Relaxed structures: PdNiGe2

Biaxial strain was applied to PdNiGe2 in the (010) plane. Positive strain is tensile. Indices refer to the conventional cell of the ordered crystal (P21/m). The atoms and the rest of the lattice relaxed, so that the only stress is the imposed one.

PdNiGe2 (P21/m), +1.5% biaxial strain in the (010) plane, relaxed in PBE (VASP):
{"group": "P2_1/m", "cell": {"a": 5.695, "b": 3.466, "c": 6.195, "beta": 90.27}, "sites": [["Ge", "2e", 0.1729, 0.25, 0.4174], ["Ge", "2e", 0.29, 0.75, 0.9249], ["Ni", "2e", 0.0058, 0.25, 0.8082], ["Pd", "2e", 0.4994, 0.75, 0.3051]]}

PdNiGe2 (P21/m), +3% biaxial strain in the (010) plane, relaxed in PBE (VASP):
{"group": "P2_1/m", "cell": {"a": 5.779, "b": 3.388, "c": 6.286, "beta": 90.27}, "sites": [["Ge", "2e", 0.1747, 0.25, 0.4208], ["Ge", "2e", 0.2894, 0.75, 0.9295], ["Ni", "2e", 0.005, 0.25, 0.8082], ["Pd", "2e", 0.4993, 0.25, 0.6955]]}

PdNiGe2 (P21/m), +4.5% biaxial strain in the (010) plane, relaxed in PBE (VASP):
{"group": "P2_1/m", "cell": {"a": 5.863, "b": 3.311, "c": 6.378, "beta": 90.27}, "sites": [["Ge", "2e", 0.1762, 0.25, 0.4239], ["Ge", "2e", 0.2893, 0.75, 0.9336], ["Ni", "2e", 0.004, 0.25, 0.8089], ["Pd", "2e", 0.498, 0.25, 0.6957]]}

PdNiGe2 (P21/m), +4.5% biaxial strain in the (010) plane, other dimensions held, relaxed in PBE (VASP):
{"group": "P2_1/m", "cell": {"a": 5.863, "b": 3.551, "c": 6.378, "beta": 90.27}, "sites": [["Ge", "2e", 0.1786, 0.25, 0.4169], ["Ge", "2e", 0.2845, 0.75, 0.9241], ["Ni", "2e", 0.0009, 0.25, 0.8044], ["Pd", "2e", 0.4953, 0.25, 0.6981]]}
